Co10InRh3Ni2 (Pm)

This crystal was derived from Co5Pd2Ni (R3m; itself made from Co by substitution) by replacing Pd by In, then replacing 75% of the In by Rh in an ordered pattern.

Structure relaxed by PBEsol in a DFT program. Also run on that structure: the hybrid HSE06. Relaxed separately: r2SCAN.

Computing times, on virtual CPUs of a shared AMD EPYC server
Method | k-points | One run
PBEsol | 11×7×2 | 4.6 min on 4 CPUs
r2SCAN | 11×7×2 | 3 min on 6 CPUs
HSE06 | 10×7×2 | 8.8 min on 16 CPUs
HSE12s | 10×7×2 | 16 min on 16 CPUs
One run is the wall time to compute the 16-atom cell from scratch, at fixed geometry with those k-points, plus any analysis of its bands, orbitals and charges, which differs between methods.

HSE06 tends to make a metal's bands too wide and its moments too large, so a GGA is often nearer to measurement. The density of states is a broadened average over interpolated bands, and can be 20% or more from the value at the Fermi level itself. The spins were started parallel, and another order may lie lower.

The crystal is monoclinic, Pm (No. 6), with a = 4.406 Å, b = 2.606 Å, c = 16.466 Å, β = 94.1°. Its sites are Co 1a (0.991, 0, 0.9954), 1b (0.492, 1/2, 0.9962), 1b (0.124, 1/2, 0.8792), 1a (0.623, 0, 0.8794), 1a (0.880, 0, 0.6211), 1b (0.378, 1/2, 0.6215), 1b (0.008, 1/2, 0.5025), 1a (0.506, 0, 0.5035), 1a (0.150, 0, 0.3851), 1b (0.629, 1/2, 0.3885); Ni 1b (0.868, 1/2, 0.1128), 1a (0.353, 0, 0.1155); Rh 1a (0.250, 0, 0.7497), 1b (0.751, 1/2, 0.7498), 1b (0.249, 1/2, 0.2514); In 1a (0.748, 0, 0.2485).

Method | Formation energy (eV/atom) | Spin moment per atom (μB) | Volume per atom (Å³) | Density of states within 0.4 eV of E_F (states/eV per atom)
PBEsol | 0.108 | 1.20 | 11.79 | 1.21
HSE06 | n/a | 1.45 | n/a | 0.33
r2SCAN | 0.068 | 1.38 | 12.14 | 0.92

It has no band gap in PBEsol, and the states at the Fermi level are mainly Co d. It has none in HSE06 or HSE12s either. The machine-learned potential SevenNet-l3i5 has no result, as it relaxes the crystal to another structure.

In PBEsol it is unstable against its elements.